Relaxed structures: FePd2Ni5

Films of FePd2Ni5 with (100) faces were cut to different thicknesses. Each has the bulk's composition, and bare surfaces. Indices refer to the conventional cell of the ordered crystal (I4/mmm). On the tetragonal axes of the simpler crystal in which Fe and Ni aren't told apart, (100) is of the type {110}. The in-plane lattice was held at the bulk's, and all atoms relaxed.

The (100) surface of FePd2Ni5 (I4/mmm), 3.6 Å film, spin-polarized, relaxed in PBEsol:
16
Lattice="14.0044 0 0 0 3.6441 0 0 0 14.8221" pbc="T T F"
Pd 3.512 1.822 6.41
Pd 10.493 1.822 6.41
Ni 1.666 0 6.635
Ni 5.315 0 6.632
Ni 8.69 0 6.632
Ni 12.338 0 6.635
Ni 0 1.822 6.592
Fe 7.002 1.822 6.589
Fe 0 0 8.233
Ni 7.002 0 8.23
Ni 1.687 1.822 8.19
Ni 5.336 1.822 8.187
Ni 8.668 1.822 8.187
Ni 12.317 1.822 8.19
Pd 3.491 0 8.412
Pd 10.514 0 8.412

The (100) surface of FePd2Ni5 (I4/mmm), 3.6 Å film, spin-polarized, relaxed in r2SCAN:
16
Lattice="14.1419 0 0 0 3.6644 0 0 0 14.8221" pbc="T T F"
Pd 3.535 1.832 6.402
Pd 10.607 1.832 6.402
Ni 0 1.832 6.546
Ni 1.675 0 6.62
Ni 12.467 0 6.62
Fe 7.071 1.832 6.577
Ni 5.386 0 6.663
Ni 8.756 0 6.663
Fe 0 0 8.245
Ni 1.685 1.832 8.159
Ni 5.396 1.832 8.202
Ni 8.746 1.832 8.202
Ni 12.457 1.832 8.159
Ni 7.071 0 8.276
Pd 3.536 0 8.42
Pd 10.606 0 8.42

The (100) surface of FePd2Ni5 (I4/mmm), 5.5 Å film, spin-polarized, relaxed in PBEsol:
24
Lattice="14.0044 0 0 0 3.6441 0 0 0 16.6441" pbc="T T F"
Pd 3.518 1.822 6.363
Pd 10.486 1.822 6.363
Ni 1.642 0 6.639
Ni 5.397 0 6.601
Ni 8.608 0 6.601
Ni 12.362 0 6.639
Fe 7.002 1.822 6.616
Ni 0 1.822 6.685
Fe 0 0 8.322
Pd 3.542 0 8.322
Ni 7.002 0 8.322
Pd 10.462 0 8.322
Ni 1.732 1.822 8.322
Ni 5.33 1.822 8.322
Ni 8.674 1.822 8.322
Ni 12.272 1.822 8.322
Ni 1.642 0 10.005
Ni 5.397 0 10.044
Ni 8.608 0 10.044
Ni 12.362 0 10.005
Ni 0 1.822 9.959
Fe 7.002 1.822 10.028
Pd 3.518 1.822 10.281
Pd 10.486 1.822 10.281

The (100) surface of FePd2Ni5 (I4/mmm), 5.5 Å film, spin-polarized, relaxed in r2SCAN:
24
Lattice="14.1419 0 0 0 3.6644 0 0 0 16.6441" pbc="T T F"
Pd 3.563 1.832 6.347
Pd 10.579 1.832 6.347
Ni 1.676 0 6.649
Ni 5.488 0 6.567
Ni 8.654 0 6.567
Ni 12.466 0 6.649
Fe 7.071 1.832 6.597
Ni 0 1.832 6.698
Fe 0 0 8.322
Pd 3.624 0 8.322
Ni 7.071 0 8.322
Pd 10.518 0 8.322
Ni 1.767 1.832 8.322
Ni 5.394 1.832 8.322
Ni 8.748 1.832 8.322
Ni 12.375 1.832 8.322
Ni 0 1.832 9.946
Ni 1.676 0 9.995
Ni 12.466 0 9.995
Fe 7.071 1.832 10.047
Ni 5.488 0 10.077
Ni 8.654 0 10.077
Pd 3.563 1.832 10.297
Pd 10.579 1.832 10.297

The (100) surface of FePd2Ni5 (I4/mmm), 7.3 Å film, spin-polarized, relaxed in PBEsol:
32
Lattice="14.0044 0 0 0 3.6441 0 0 0 18.4662" pbc="T T F"
Pd 3.552 1.822 6.342
Pd 10.452 1.822 6.342
Ni 1.628 0 6.614
Ni 12.377 0 6.614
Ni 0 1.822 6.642
Ni 5.46 0 6.65
Ni 8.544 0 6.65
Fe 7.002 1.822 6.674
Fe 0 0 8.309
Pd 3.537 0 8.266
Pd 10.467 0 8.266
Ni 1.706 1.822 8.273
Ni 12.298 1.822 8.273
Ni 5.34 1.822 8.36
Ni 8.665 1.822 8.36
Ni 7.002 0 8.457
Ni 0 1.822 10.009
Ni 1.662 0 10.107
Ni 12.342 0 10.107
Ni 5.296 0 10.193
Ni 8.708 0 10.193
Pd 3.465 1.822 10.2
Fe 7.002 1.822 10.158
Pd 10.54 1.822 10.2
Fe 0 0 11.792
Ni 7.002 0 11.824
Ni 1.542 1.822 11.816
Ni 12.462 1.822 11.816
Ni 5.374 1.822 11.852
Ni 8.63 1.822 11.852
Pd 3.45 0 12.124
Pd 10.554 0 12.124

The (100) surface of FePd2Ni5 (I4/mmm), 7.3 Å film, spin-polarized, relaxed in r2SCAN:
32
Lattice="14.1419 0 0 0 3.6644 0 0 0 18.4662" pbc="T T F"
Pd 3.607 1.832 6.316
Pd 10.535 1.832 6.316
Ni 1.657 0 6.598
Ni 12.485 0 6.598
Ni 0 1.832 6.6
Ni 5.539 0 6.655
Ni 8.603 0 6.655
Fe 7.071 1.832 6.681
Ni 1.732 1.832 8.229
Ni 12.41 1.832 8.229
Fe 0 0 8.298
Pd 3.596 0 8.253
Pd 10.545 0 8.253
Ni 5.395 1.832 8.379
Ni 8.747 1.832 8.379
Ni 7.071 0 8.496
Ni 0 1.832 9.97
Ni 1.676 0 10.087
Ni 12.465 0 10.087
Ni 5.339 0 10.237
Ni 8.803 0 10.237
Pd 3.475 1.832 10.214
Fe 7.071 1.832 10.169
Pd 10.667 1.832 10.214
Fe 0 0 11.785
Ni 1.532 1.832 11.811
Ni 12.61 1.832 11.811
Ni 7.071 0 11.867
Ni 5.414 1.832 11.869
Ni 8.728 1.832 11.869
Pd 3.464 0 12.151
Pd 10.678 0 12.151

The (100) surface of FePd2Ni5 (I4/mmm), 9.1 Å film, spin-polarized, relaxed in PBEsol:
40
Lattice="14.0044 0 0 0 3.6441 0 0 0 20.2882" pbc="T T F"
Pd 3.504 1.822 6.336
Pd 10.5 1.822 6.336
Ni 1.597 0 6.643
Ni 5.434 0 6.618
Ni 8.571 0 6.618
Ni 12.408 0 6.643
Fe 7.002 1.822 6.632
Ni 0 1.822 6.675
Pd 3.528 0 8.251
Pd 10.477 0 8.251
Ni 1.675 1.822 8.325
Ni 5.349 1.822 8.324
Ni 8.655 1.822 8.324
Ni 12.329 1.822 8.325
Fe 0 0 8.374
Ni 7.002 0 8.403
Ni 1.657 0 10.144
Ni 5.343 0 10.144
Ni 8.661 0 10.144
Ni 12.347 0 10.144
Ni 0 1.822 10.144
Pd 3.482 1.822 10.144
Fe 7.002 1.822 10.144
Pd 10.522 1.822 10.144
Fe 0 0 11.915
Ni 7.002 0 11.886
Pd 3.528 0 12.037
Pd 10.477 0 12.037
Ni 1.675 1.822 11.963
Ni 5.349 1.822 11.964
Ni 8.655 1.822 11.964
Ni 12.329 1.822 11.963
Ni 1.597 0 13.645
Ni 12.408 0 13.645
Ni 0 1.822 13.613
Ni 5.434 0 13.67
Ni 8.571 0 13.67
Fe 7.002 1.822 13.656
Pd 3.504 1.822 13.952
Pd 10.5 1.822 13.952

The (100) surface of FePd2Ni5 (I4/mmm), 9.1 Å film, spin-polarized, relaxed in r2SCAN:
40
Lattice="14.1419 0 0 0 3.6644 0 0 0 20.2882" pbc="T T F"
Pd 3.526 1.832 6.293
Pd 10.616 1.832 6.293
Ni 1.604 0 6.637
Ni 5.505 0 6.598
Ni 8.637 0 6.598
Ni 12.538 0 6.637
Fe 7.071 1.832 6.63
Ni 0 1.832 6.655
Pd 3.579 0 8.221
Pd 10.563 0 8.221
Ni 1.695 1.832 8.308
Ni 5.397 1.832 8.329
Ni 8.745 1.832 8.329
Ni 12.447 1.832 8.308
Fe 0 0 8.39
Ni 7.071 0 8.404
Ni 1.684 0 10.144
Ni 5.395 0 10.144
Ni 8.747 0 10.144
Ni 12.458 0 10.144
Ni 0 1.832 10.144
Pd 3.504 1.832 10.144
Fe 7.071 1.832 10.144
Pd 10.638 1.832 10.144
Fe 0 0 11.898
Ni 7.071 0 11.884
Ni 1.695 1.832 11.981
Ni 5.397 1.832 11.96
Ni 8.745 1.832 11.96
Ni 12.447 1.832 11.981
Pd 3.579 0 12.067
Pd 10.563 0 12.067
Ni 0 1.832 13.634
Ni 1.604 0 13.651
Ni 5.505 0 13.691
Ni 8.637 0 13.691
Ni 12.538 0 13.651
Fe 7.071 1.832 13.658
Pd 3.526 1.832 13.995
Pd 10.616 1.832 13.995
